Relaxed structures from a DFT study of Na on Zr's site in ZrO2 (P21/c)

They can include metastable forms and reference structures, such as a clean host or a free molecule. Learned potentials proposed many of the starting structures, and made any amorphous part.

A periodic cell (NaO48Zr23, charge -3), relaxed in r2SCAN:
72
Lattice="6.0144 -5.2253 -5.2696 6.0144 5.2253 -5.2696 3.4302 0 10.5104" pbc="T T T"
O 8.491 0.841 -7.071
Zr 10.304 -0.199 -6.83
Zr 7.329 2.416 -6.366
Zr 7.371 -2.868 -6.325
O 9.095 -1.716 -6.128
O 10.946 1.234 -5.352
O 6.183 3.866 -5.278
O 6.267 -1.259 -5.154
O 11.431 -1.272 -5.148
O 8.107 -3.372 -4.489
O 8.089 1.752 -4.453
Zr 4.741 -2.463 -4.154
Zr 9.784 -2.401 -4.203
Zr 9.846 2.85 -4.159
Zr 6.915 0.22 -3.755
Zr 12.057 0.217 -3.735
O 8.67 -0.827 -3.458
O 5.341 1.301 -2.778
O 5.204 -3.807 -2.652
O 10.479 1.354 -2.739
O 5.876 -1.339 -2.535
O 10.967 -1.33 -2.511
O 5.716 3.778 -2.482
O 2.539 0.853 -1.837
O 7.666 0.879 -1.82
O 12.802 0.862 -1.818
O 7.708 -4.321 -1.661
Zr 4.265 -0.247 -1.557
Zr 9.395 -0.216 -1.53
Zr 14.581 -0.208 -1.534
Zr 6.483 -2.878 -1.129
Zr 6.457 2.394 -1.121
O 3.081 -1.764 -0.843
O 8.221 -1.725 -0.817
O 8.206 3.464 -0.823
O 4.91 1.257 -0.141
O 10.052 1.273 -0.121
O 5.401 -1.26 0.093
O 10.544 -1.259 0.111
O 7.233 1.743 0.822
O 12.372 1.76 0.812
O 7.214 -3.443 0.877
Zr 8.976 -2.402 1.093
Zr 8.967 2.845 1.08
Na 0.894 0.163 1.541
Zr 6.051 0.213 1.52
Zr 11.205 0.228 1.525
O 12.925 -0.851 1.755
O 7.811 -0.848 1.79
O 7.788 4.36 1.8
O 2.777 -0.917 1.851
O 9.66 -3.907 2.461
O 4.502 1.353 2.496
O 9.612 1.363 2.502
O 5.088 -1.352 2.745
O 10.104 -1.358 2.732
O 10.141 3.886 2.684
O 6.824 0.887 3.434
Zr 3.335 -0.216 3.677
Zr 8.546 -0.235 3.726
Zr 5.622 2.396 4.144
Zr 5.633 -2.823 4.152
O 7.346 -1.719 4.429
O 7.291 3.53 4.427
O 9.092 -3.871 5.012
O 9.194 1.241 5.125
O 4.075 1.286 5.139
O 4.52 -1.262 5.349
O 6.406 1.735 6.054
Zr 8.138 2.87 6.333
Zr 5.221 0.213 6.75
O 6.952 -0.895 7.044

A periodic cell (NaO48Zr23, charge -1), relaxed in r2SCAN:
72
Lattice="6.0144 -5.2253 -5.2696 6.0144 5.2253 -5.2696 3.4302 0 10.5104" pbc="T T T"
O 8.461 0.79 -7.047
Zr 10.231 -0.25 -6.777
Zr 7.32 2.41 -6.376
O 8.993 -1.876 -5.923
O 10.936 1.244 -5.362
O 6.159 3.825 -5.29
O 6.308 -1.299 -5.162
O 11.39 -1.272 -5.125
O 8.076 1.762 -4.475
Zr 9.812 2.834 -4.18
Zr 4.759 -2.466 -4.142
Zr 9.861 -2.37 -4.064
Zr 6.919 0.229 -3.764
Zr 12.083 0.229 -3.765
O 8.039 -3.377 -3.549
O 8.714 -0.756 -3.472
O 5.33 1.301 -2.764
O 10.534 1.369 -2.756
O 5.207 -3.847 -2.622
O 5.845 -1.315 -2.553
O 10.971 -1.33 -2.51
O 5.679 3.796 -2.454
O 7.963 -3.956 -2.172
O 7.692 0.96 -1.864
O 12.909 0.974 -1.938
O 2.479 0.857 -1.778
Zr 4.222 -0.22 -1.553
Zr 9.381 -0.176 -1.54
Zr 14.591 -0.23 -1.541
Zr 6.405 -2.819 -1.178
Zr 6.445 2.403 -1.128
O 3.075 -1.775 -0.856
O 8.147 -1.633 -0.822
O 8.137 3.629 -0.799
O 4.888 1.266 -0.112
O 10.084 1.295 -0.148
O 5.404 -1.29 0.072
O 10.508 -1.265 0.099
O 7.348 -3.676 0.546
O 7.279 1.696 0.752
O 12.444 1.672 0.774
Zr 8.952 -2.413 0.997
Zr 8.966 2.854 1.062
Na 0.804 0.032 1.495
Zr 6.088 0.21 1.486
Zr 11.208 0.221 1.51
O 7.747 -0.969 1.821
O 2.763 -0.918 1.846
O 12.846 -0.957 1.876
O 7.74 4.271 1.869
O 9.643 -3.899 2.402
O 4.586 1.345 2.495
O 9.624 1.349 2.472
O 10.076 -1.366 2.693
O 10.128 3.889 2.673
O 5.071 -1.327 2.759
O 6.885 0.93 3.39
Zr 3.441 -0.262 3.628
Zr 8.533 -0.231 3.725
Zr 10.682 -2.81 4.026
Zr 5.674 -2.834 4.149
Zr 5.654 2.393 4.153
O 7.358 -1.697 4.487
O 7.232 3.627 4.509
O 9.229 -3.877 5.022
O 9.185 1.216 5.128
O 4.087 1.265 5.081
O 4.533 -1.28 5.337
O 6.412 1.702 6.043
Zr 8.124 2.86 6.354
Zr 5.216 0.193 6.739
O 6.928 -0.916 7.065

A periodic cell (NaO48Zr23, charge +1), relaxed in r2SCAN:
72
Lattice="6.0144 -5.2253 -5.2696 6.0144 5.2253 -5.2696 3.4302 0 10.5104" pbc="T T T"
Na 12.301 0.113 -9.094
O 8.481 0.826 -7.01
Zr 10.217 -0.281 -6.786
Zr 7.328 2.434 -6.349
O 9.034 -1.821 -5.953
O 10.902 1.248 -5.317
O 6.16 3.823 -5.291
O 11.461 -1.268 -5.155
O 6.287 -1.313 -5.148
O 8.061 1.881 -4.319
O 8.268 -3.654 -4.21
Zr 9.913 2.661 -4.244
Zr 9.986 -2.338 -4.124
Zr 6.942 0.19 -3.752
Zr 12.145 0.197 -3.742
O 8.712 -0.858 -3.476
O 5.364 1.277 -2.769
O 10.555 1.311 -2.736
O 5.165 -3.765 -2.572
O 5.886 -1.311 -2.556
O 11.035 -1.327 -2.52
O 5.689 3.761 -2.456
O 7.829 -4.347 -1.993
O 12.926 0.966 -1.935
O 7.69 0.84 -1.816
O 2.538 0.887 -1.802
Zr 4.264 -0.208 -1.533
Zr 9.41 -0.231 -1.537
Zr 6.419 -2.787 -1.161
Zr 6.512 2.379 -1.16
O 8.262 3.526 -0.951
O 8.234 -1.784 -0.888
O 3.03 -1.646 -0.66
O 4.945 1.256 -0.112
O 10.088 1.267 -0.142
O 5.452 -1.319 0.057
O 10.52 -1.284 0.12
O 7.338 -3.661 0.569
O 12.421 1.668 0.749
O 7.284 1.726 0.77
Zr 8.962 -2.427 1.043
Zr 9.009 2.801 1.062
Zr 6.1 0.231 1.491
Zr 11.21 0.204 1.532
O 7.721 -0.989 1.812
O 7.814 4.286 1.808
O 12.892 -0.926 1.853
O 2.239 0.441 1.906
O 9.677 -3.911 2.434
O 9.619 1.332 2.479
O 4.56 1.368 2.531
O 4.742 -1.331 2.604
O 10.082 -1.38 2.729
O 10.166 3.861 2.682
O 6.853 0.882 3.387
Zr 8.547 -0.239 3.732
Zr 8.596 4.989 3.708
Zr 3.539 -0.189 3.834
Zr 10.711 -2.843 4.088
Zr 5.664 -2.87 4.151
Zr 5.688 2.408 4.161
O 7.289 -1.661 4.48
O 7.263 3.599 4.48
O 9.154 -3.863 5.003
O 9.24 1.211 5.128
O 4.116 1.258 5.146
O 4.581 -1.274 5.34
O 6.451 1.672 6.031
Zr 8.143 -2.433 6.361
Zr 8.138 2.809 6.352
Zr 5.257 0.198 6.795
O 6.92 -0.961 7.145

A periodic cell (NaO48Zr23, charge -2, atomic moments summing to 0.9 μB), relaxed in r2SCAN:
72
Lattice="6.0144 -5.2253 -5.2696 6.0144 5.2253 -5.2696 3.4302 0 10.5104" pbc="T T T"
O 8.5 0.847 -7.064
Zr 10.312 -0.196 -6.831
Zr 7.323 2.426 -6.365
Zr 7.356 -2.854 -6.335
O 9.092 -1.715 -6.126
O 10.946 1.241 -5.349
O 6.184 3.867 -5.279
O 6.27 -1.261 -5.155
O 11.431 -1.27 -5.154
O 8.112 -3.373 -4.477
O 8.094 1.754 -4.447
Zr 4.744 -2.461 -4.152
Zr 9.804 -2.4 -4.2
Zr 9.853 2.846 -4.161
Zr 6.907 0.22 -3.756
Zr 12.055 0.213 -3.737
O 8.665 -0.834 -3.468
O 5.338 1.302 -2.773
O 10.482 1.353 -2.741
O 5.209 -3.805 -2.648
O 5.874 -1.333 -2.539
O 10.967 -1.328 -2.517
O 5.718 3.78 -2.486
O 2.541 0.864 -1.825
O 7.671 0.886 -1.824
O 12.811 0.874 -1.827
O 7.714 -4.317 -1.653
Zr 4.268 -0.239 -1.554
Zr 9.4 -0.209 -1.531
Zr 14.588 -0.202 -1.535
Zr 6.474 -2.865 -1.132
Zr 6.453 2.397 -1.126
O 3.079 -1.758 -0.84
O 8.218 -1.718 -0.826
O 8.206 3.474 -0.831
O 4.909 1.262 -0.135
O 10.055 1.276 -0.122
O 5.404 -1.26 0.091
O 10.544 -1.257 0.107
O 7.241 1.74 0.815
O 12.379 1.754 0.812
O 7.227 -3.455 0.86
Zr 8.985 -2.402 1.088
Zr 8.973 2.84 1.082
Na 0.888 0.15 1.537
Zr 6.052 0.213 1.518
Zr 11.204 0.226 1.523
O 2.769 -0.913 1.847
O 7.807 -0.858 1.788
O 12.92 -0.854 1.76
O 7.786 4.354 1.798
O 9.664 -3.901 2.462
O 4.504 1.353 2.499
O 9.617 1.363 2.504
O 10.105 -1.353 2.731
O 5.082 -1.349 2.741
O 10.141 3.89 2.683
O 6.829 0.895 3.432
Zr 3.352 -0.213 3.682
Zr 8.548 -0.228 3.728
Zr 5.622 2.401 4.145
Zr 5.633 -2.819 4.152
O 7.344 -1.711 4.435
O 7.287 3.543 4.428
O 9.097 -3.863 5.012
O 9.197 1.245 5.13
O 4.078 1.286 5.139
O 4.521 -1.263 5.348
O 6.408 1.733 6.058
Zr 8.14 2.87 6.334
Zr 5.217 0.211 6.751
O 6.946 -0.898 7.051

A periodic cell (NaO48Zr23, atomic moments summing to 0.9 μB), relaxed in r2SCAN:
72
Lattice="6.0144 -5.2253 -5.2696 6.0144 5.2253 -5.2696 3.4302 0 10.5104" pbc="T T T"
O 8.461 0.786 -7.051
Zr 10.232 -0.241 -6.793
Zr 7.316 2.402 -6.38
O 9.011 -1.879 -5.92
O 10.892 1.246 -5.328
O 6.159 3.815 -5.291
O 6.313 -1.307 -5.161
O 11.426 -1.26 -5.142
O 8.061 1.753 -4.451
Zr 9.77 2.84 -4.151
Zr 4.759 -2.466 -4.14
Zr 9.982 -2.346 -4.126
Zr 6.902 0.208 -3.769
Zr 12.097 0.246 -3.749
O 7.976 -3.285 -3.454
O 8.692 -0.857 -3.468
O 5.339 1.297 -2.773
O 10.518 1.355 -2.741
O 5.241 -3.851 -2.594
O 5.824 -1.315 -2.541
O 10.997 -1.319 -2.526
O 5.688 3.795 -2.464
O 7.976 -3.854 -2.211
O 7.702 0.93 -1.871
O 12.929 0.987 -1.944
O 2.473 0.86 -1.773
Zr 4.2 -0.209 -1.553
Zr 9.386 -0.199 -1.543
Zr 14.603 -0.234 -1.544
Zr 6.478 2.398 -1.157
Zr 6.31 -2.774 -1.102
O 3.068 -1.78 -0.838
O 8.127 -1.672 -0.839
O 8.154 3.641 -0.822
O 4.898 1.278 -0.13
O 10.084 1.278 -0.143
O 5.373 -1.282 0.092
O 10.494 -1.28 0.087
O 7.341 -3.688 0.526
O 7.277 1.706 0.739
O 12.464 1.652 0.774
Zr 8.944 -2.426 0.995
Zr 8.968 2.851 1.065
Na 0.777 0.029 1.476
Zr 6.097 0.217 1.481
Zr 11.2 0.212 1.509
O 7.737 -0.976 1.807
O 12.844 -0.964 1.878
O 2.765 -0.84 1.852
O 7.745 4.268 1.869
O 9.643 -3.899 2.397
O 9.618 1.348 2.471
O 4.574 1.353 2.473
O 10.067 -1.359 2.683
O 10.133 3.885 2.675
O 5.068 -1.342 2.762
O 6.875 0.922 3.382
Zr 3.509 -0.278 3.654
Zr 8.528 -0.232 3.724
Zr 10.688 -2.789 4.006
Zr 5.68 -2.854 4.16
Zr 5.662 2.399 4.152
O 7.36 -1.703 4.494
O 7.232 3.634 4.509
O 9.275 -3.882 5.043
O 9.18 1.207 5.126
O 4.077 1.259 5.063
O 4.547 -1.293 5.339
O 6.401 1.7 6.04
Zr 8.119 2.852 6.351
Zr 5.216 0.188 6.738
O 6.921 -0.919 7.071

A periodic cell (NaO96Zr47, charge -3), relaxed in r2SCAN:
144
Lattice="-4.2916 10.4506 -5.2504 -4.2916 -10.4506 -5.2504 -6.8758 0 10.5295" pbc="T T T"
Na -7.7 0.155 -8.969
O -8.884 -1.456 -7.718
O -6.928 -4.364 -7.068
O -6.912 0.884 -6.883
Zr -10.303 -0.208 -6.803
Zr -8.127 -2.84 -6.371
Zr -8.117 2.348 -6.374
O -6.385 -1.781 -6.067
O -6.377 3.496 -6.067
O -4.646 -9.099 -5.475
O -4.533 -3.954 -5.37
O -4.51 1.276 -5.356
O -4.542 6.455 -5.37
O -9.694 1.251 -5.309
O -9.195 -1.272 -5.116
O -7.364 -3.492 -4.414
O -7.397 1.789 -4.362
O -7.36 6.967 -4.432
Zr -5.63 -2.394 -4.161
Zr -5.631 2.817 -4.159
Zr -5.597 8.085 -4.161
Zr -5.568 -7.693 -4.139
Zr -10.769 -2.393 -4.149
Zr -8.516 -5.026 -3.721
Zr -3.386 -5.004 -3.735
Zr -8.549 0.224 -3.714
Zr -3.391 0.213 -3.738
Zr -8.531 5.446 -3.734
Zr -3.384 5.436 -3.742
O -6.795 -6.117 -3.438
O -11.944 -0.869 -3.437
O -6.81 -0.863 -3.449
O -6.802 4.362 -3.446
O -4.966 6.513 -2.762
O -10.106 -3.89 -2.74
O -4.969 -3.882 -2.745
O -10.124 1.347 -2.708
O -4.981 1.33 -2.743
O -5.113 -9.032 -2.627
O -4.437 -6.551 -2.522
O -9.632 -1.353 -2.497
O -4.495 -1.35 -2.519
O -9.623 3.877 -2.506
O -4.484 3.854 -2.517
O -7.784 -4.376 -1.793
O -2.635 -4.343 -1.81
O -7.806 0.846 -1.773
O -12.933 0.851 -1.793
O -2.66 0.861 -1.817
O -7.788 6.083 -1.796
Zr -6.037 -5.467 -1.536
Zr -11.212 -0.233 -1.499
Zr -6.059 -0.222 -1.523
Zr -6.046 4.999 -1.532
Zr -8.974 -2.849 -1.095
Zr -3.819 -2.829 -1.1
Zr -8.981 2.392 -1.08
Zr -3.805 2.386 -1.099
Zr -8.954 7.622 -1.089
O -7.231 -6.982 -0.816
O -12.372 -1.774 -0.823
O -7.236 -1.764 -0.827
O -2.162 -1.696 -0.817
O -7.234 3.467 -0.824
O -2.115 3.506 -0.818
O -7.242 8.704 -0.804
O -10.517 -3.993 -0.113
O -5.401 -3.961 -0.116
O -10.543 1.256 -0.093
O -5.403 1.264 -0.116
O -10.542 6.498 -0.098
O -5.396 6.485 -0.119
O -10.055 -6.511 0.135
O -4.919 -6.487 0.116
O -10.048 -1.277 0.121
O -4.93 -1.267 0.117
O -10.042 3.963 0.12
O -4.918 3.956 0.117
O -8.215 -8.697 0.837
O -13.374 -3.5 0.831
O -8.221 -3.481 0.835
O -8.221 1.744 0.837
O -3.089 1.753 0.831
O -13.371 1.872 0.815
O -8.215 6.961 0.836
Zr -6.473 -7.62 1.112
Zr -11.639 -2.378 1.139
Zr -6.487 -2.399 1.105
Zr -11.689 2.811 1.1
Zr -6.487 2.826 1.105
Zr -9.405 -5.017 1.546
Zr -4.246 0.216 1.529
Zr -9.412 5.439 1.55
Zr -9.415 0.207 1.55
O -7.651 -6.077 1.798
O -7.648 -0.857 1.801
O -2.54 -0.867 1.796
O -12.79 4.415 1.809
O -7.665 4.353 1.808
O -12.679 -0.913 1.864
O -10.976 -3.89 2.536
O -5.812 -3.879 2.512
O -10.958 1.35 2.539
O -5.832 1.346 2.511
O -10.973 6.588 2.535
O -5.343 -1.355 2.744
O -5.341 3.871 2.749
O -10.472 9.114 2.72
O -10.492 -6.576 2.763
O -10.378 -1.358 2.771
O -10.488 3.888 2.774
O -8.638 -4.347 3.457
O -3.537 0.831 3.47
O -8.629 0.874 3.46
O -8.651 6.075 3.461
Zr -6.903 -5.441 3.738
Zr -12.14 -0.22 3.699
Zr -6.908 -0.22 3.731
Zr -6.924 5.001 3.739
Zr -12.071 -5.462 3.758
Zr -12.07 4.997 3.751
Zr -9.828 -8.095 4.231
Zr -9.833 -2.823 4.166
Zr -9.838 2.385 4.17
Zr -4.67 2.381 4.154
Zr -9.857 7.646 4.183
O -8.069 -6.953 4.399
O -8.078 -1.744 4.446
O -8.088 3.471 4.45
O -6.243 1.261 5.139
O -11 9.081 5.27
O -10.927 -6.471 5.385
O -10.936 -1.271 5.386
O -5.758 -1.267 5.367
O -10.911 3.94 5.392
O -9.081 -3.463 6.094
O -9.062 1.728 6.091
Zr -7.342 -2.384 6.371
Zr -7.332 2.82 6.38
Zr -5.101 0.218 6.785
O -8.53 -0.873 7.077
O -8.525 4.337 7.079
O -6.668 1.324 7.751
Zr -7.758 -0.212 9.025

A periodic cell (NaO96Zr47, charge -1), relaxed in r2SCAN:
144
Lattice="-4.2916 10.4506 -5.2504 -4.2916 -10.4506 -5.2504 -6.8758 0 10.5295" pbc="T T T"
Na -7.761 0.04 -9.009
O -8.898 -1.445 -7.703
O -6.633 1.256 -7.382
O -6.917 -4.318 -7.075
Zr -10.337 -0.216 -6.781
Zr -8.144 -2.827 -6.362
Zr -8.17 2.426 -6.385
O -6.455 -1.618 -6.035
O -6.434 3.579 -6.029
O -4.514 -9.101 -5.445
O -4.542 -3.955 -5.364
O -4.505 1.248 -5.381
O -4.544 6.45 -5.354
O -9.692 1.272 -5.301
O -9.217 -1.267 -5.102
O -7.259 1.562 -4.647
O -7.343 -3.503 -4.448
O -7.357 6.924 -4.435
Zr -5.629 2.805 -4.186
Zr -5.563 -7.686 -4.122
Zr -10.783 -2.383 -4.131
Zr -5.64 -2.377 -4.15
Zr -5.623 8.071 -4.145
Zr -8.52 -5.014 -3.727
Zr -3.382 -4.988 -3.724
Zr -8.548 0.215 -3.719
Zr -3.39 0.207 -3.727
Zr -8.542 5.432 -3.705
Zr -3.4 5.434 -3.739
O -6.805 -6.131 -3.426
O -11.961 -0.856 -3.403
O -6.852 -0.921 -3.385
O -6.865 4.246 -3.396
O -4.968 1.33 -2.755
O -4.977 6.508 -2.752
O -10.108 -3.885 -2.737
O -4.976 -3.862 -2.736
O -10.121 1.336 -2.695
O -5.061 -9.034 -2.6
O -4.461 -6.511 -2.513
O -9.644 -1.34 -2.482
O -4.5 -1.333 -2.512
O -9.658 3.867 -2.473
O -4.482 3.86 -2.515
O -7.753 0.939 -1.857
O -7.78 -4.341 -1.81
O -2.632 -4.308 -1.819
O -2.627 0.887 -1.825
O -7.776 6.093 -1.808
O -12.986 0.864 -1.704
Zr -6.066 -5.441 -1.53
Zr -11.23 -0.216 -1.475
Zr -6.06 -0.222 -1.515
Zr -6.047 4.983 -1.524
Zr -8.977 -2.828 -1.09
Zr -3.833 -2.827 -1.087
Zr -8.979 2.389 -1.068
Zr -3.797 2.387 -1.102
Zr -8.967 7.6 -1.083
O -7.254 -6.945 -0.769
O -12.38 -1.77 -0.811
O -7.263 -1.722 -0.778
O -2.194 -1.672 -0.784
O -7.261 3.5 -0.774
O -2.088 3.505 -0.802
O -7.265 8.714 -0.777
O -12.46 3.365 -0.634
O -10.517 -3.976 -0.112
O -5.41 -3.971 -0.096
O -10.567 1.273 -0.058
O -5.382 1.274 -0.116
O -10.552 6.476 -0.084
O -5.398 6.491 -0.113
O -10.061 -6.497 0.141
O -4.91 -6.515 0.123
O -10.056 -1.273 0.138
O -4.936 -1.271 0.13
O -4.91 3.956 0.119
O -10.069 3.952 0.157
O -13.376 -3.507 0.829
O -8.209 -3.509 0.846
O -8.195 1.709 0.816
O -3.042 1.721 0.816
O -8.22 6.961 0.843
O -8.222 -8.712 0.856
Zr -6.496 -7.635 1.133
Zr -11.649 -2.397 1.128
Zr -6.477 -2.413 1.128
Zr -6.476 2.833 1.113
Zr -11.604 2.843 1.245
Zr -9.402 -5.007 1.543
Zr -9.369 0.196 1.545
Zr -4.244 0.219 1.53
Zr -9.396 5.456 1.564
O -7.645 -0.889 1.832
O -2.555 -0.883 1.83
O -13.433 1.865 1.796
O -7.675 4.338 1.828
O -12.755 4.469 1.817
O -7.714 -6.158 1.905
O -12.687 -0.927 1.881
O -10.961 -3.89 2.536
O -5.844 -3.924 2.545
O -5.825 1.338 2.514
O -10.877 1.336 2.551
O -10.962 6.596 2.551
O -10.48 9.126 2.735
O -10.521 -6.577 2.751
O -10.396 -1.351 2.8
O -5.332 -1.375 2.755
O -10.493 3.874 2.784
O -5.337 3.876 2.752
O -8.664 -4.411 3.508
O -8.598 0.866 3.469
O -3.525 0.863 3.466
O -8.648 6.076 3.467
Zr -12.022 -0.275 3.677
Zr -6.889 -0.231 3.746
Zr -6.914 5.012 3.739
Zr -6.951 -5.5 3.801
Zr -12.101 -5.431 3.766
Zr -12.088 5.026 3.769
Zr -9.939 -8.032 4.09
Zr -9.814 -2.843 4.189
Zr -9.812 2.364 4.185
Zr -4.678 2.389 4.164
Zr -9.858 7.642 4.191
O -8.072 -1.76 4.455
O -8.091 3.479 4.454
O -6.24 1.263 5.145
O -11.028 9.052 5.268
O -10.894 -6.496 5.396
O -10.929 -1.293 5.387
O -5.76 -1.273 5.385
O -10.93 3.918 5.396
O -9.088 -3.454 6.103
O -9.064 1.718 6.086
Zr -7.339 -2.388 6.384
Zr -7.357 2.833 6.353
Zr -5.112 0.206 6.796
O -8.535 -0.888 7.104
O -8.539 4.344 7.089
O -6.688 1.343 7.737
Zr -7.766 -0.232 9.034

A periodic cell (NaO96Zr47, charge +1), relaxed in r2SCAN:
144
Lattice="-4.2916 10.4506 -5.2504 -4.2916 -10.4506 -5.2504 -6.8758 0 10.5295" pbc="T T T"
Na -8.331 0.122 -9.082
O -8.927 -1.457 -7.713
O -6.793 0.902 -7.231
O -6.934 -4.356 -7.075
Zr -10.371 -0.218 -6.777
Zr -8.136 -2.827 -6.394
Zr -8.231 2.454 -6.366
O -6.373 -1.673 -6.175
O -6.414 3.487 -6.094
O -4.611 -9.072 -5.501
O -4.541 -3.952 -5.4
O -4.512 6.444 -5.368
O -9.716 1.267 -5.3
O -4.488 1.262 -5.343
O -9.212 -1.264 -5.129
O -7.28 1.579 -4.65
O -7.354 -3.466 -4.466
O -7.374 6.92 -4.458
Zr -5.624 -7.633 -4.153
Zr -10.779 -2.382 -4.154
Zr -5.635 -2.402 -4.173
Zr -5.654 2.822 -4.181
Zr -5.657 8.041 -4.165
Zr -8.537 -4.999 -3.759
Zr -3.387 -5.009 -3.744
Zr -8.545 0.205 -3.741
Zr -3.365 0.227 -3.7
Zr -8.565 5.436 -3.721
Zr -3.4 5.429 -3.737
O -6.815 -6.089 -3.458
O -6.822 -0.904 -3.455
O -11.984 -0.896 -3.385
O -6.871 4.27 -3.435
O -4.974 -3.863 -2.769
O -4.977 1.347 -2.761
O -4.982 6.508 -2.772
O -10.111 -3.878 -2.748
O -10.12 1.332 -2.712
O -5.132 -8.96 -2.587
O -4.467 -6.501 -2.531
O -9.641 -1.335 -2.51
O -4.496 -1.336 -2.54
O -9.652 3.861 -2.505
O -4.489 3.878 -2.539
O -7.751 0.923 -1.876
O -7.787 -4.338 -1.836
O -2.628 -4.332 -1.842
O -12.955 0.893 -1.78
O -2.648 0.883 -1.829
O -7.789 6.104 -1.831
Zr -6.082 -5.438 -1.548
Zr -11.221 -0.197 -1.505
Zr -6.044 -0.215 -1.546
Zr -6.057 5.003 -1.542
Zr -8.943 -2.808 -1.132
Zr -3.841 -2.832 -1.115
Zr -8.955 2.39 -1.109
Zr -3.825 2.402 -1.114
Zr -8.983 7.612 -1.105
O -7.255 -6.952 -0.798
O -7.252 -1.723 -0.82
O -2.204 -1.692 -0.819
O -7.25 3.495 -0.804
O -2.118 3.519 -0.832
O -7.286 8.733 -0.788
O -12.457 -1.628 -0.657
O -12.427 3.425 -0.687
O -5.425 -3.977 -0.117
O -10.557 -3.945 -0.12
O -10.537 1.278 -0.084
O -5.403 1.273 -0.132
O -10.555 6.487 -0.1
O -5.401 6.501 -0.135
O -10.058 -6.475 0.109
O -4.914 -6.528 0.098
O -10.048 -1.275 0.102
O -4.942 -1.275 0.106
O -10.025 3.979 0.13
O -4.919 3.967 0.094
O -8.228 -8.719 0.821
O -8.23 -3.508 0.808
O -8.211 1.724 0.813
O -3.085 1.751 0.806
O -8.216 6.972 0.816
O -13.404 -3.369 0.929
Zr -11.551 -2.561 1.005
Zr -6.503 -7.66 1.112
Zr -6.49 -2.409 1.103
O -13.215 1.595 1.07
Zr -6.476 2.836 1.092
Zr -11.503 2.904 1.17
Zr -9.362 -5.047 1.537
Zr -9.387 0.224 1.517
Zr -4.259 0.22 1.507
Zr -9.386 5.496 1.56
O -7.71 -0.911 1.818
O -2.539 -0.854 1.793
O -12.806 4.342 1.83
O -7.677 4.355 1.819
O -7.69 -6.152 1.874
O -13.245 0.476 1.929
O -10.932 -3.928 2.511
O -5.853 -3.911 2.521
O -5.857 1.337 2.495
O -10.983 6.59 2.534
O -10.755 -1.343 2.639
O -10.921 1.388 2.566
O -10.502 -6.61 2.749
O -5.364 -1.365 2.726
O -5.335 3.878 2.719
O -10.454 3.923 2.774
O -3.554 0.848 3.447
O -8.649 -4.392 3.473
O -8.672 0.827 3.464
O -8.622 6.144 3.482
Zr -12.096 -5.452 3.742
Zr -6.913 -0.225 3.726
Zr -6.914 5.002 3.695
Zr -6.931 -5.486 3.77
Zr -12.092 5.004 3.75
Zr -11.952 -0.181 3.867
Zr -9.912 -8.072 4.122
Zr -4.684 2.387 4.135
Zr -9.828 -2.865 4.154
Zr -9.793 2.412 4.18
Zr -9.888 7.677 4.188
O -8.135 -1.745 4.42
O -8.073 3.473 4.42
O -6.256 1.271 5.123
O -11.065 9.056 5.245
O -10.91 -6.498 5.384
O -10.897 -1.272 5.368
O -5.799 -1.272 5.353
O -10.948 3.919 5.383
O -9.086 -3.491 6.046
O -9.059 1.747 6.084
Zr -7.331 2.827 6.348
Zr -7.352 -2.399 6.353
Zr -5.119 0.203 6.773
O -8.509 4.382 7.039
O -8.539 -0.892 7.081
O -6.679 1.326 7.726
O -6.191 -1.336 7.967
Zr -7.785 -0.233 8.998
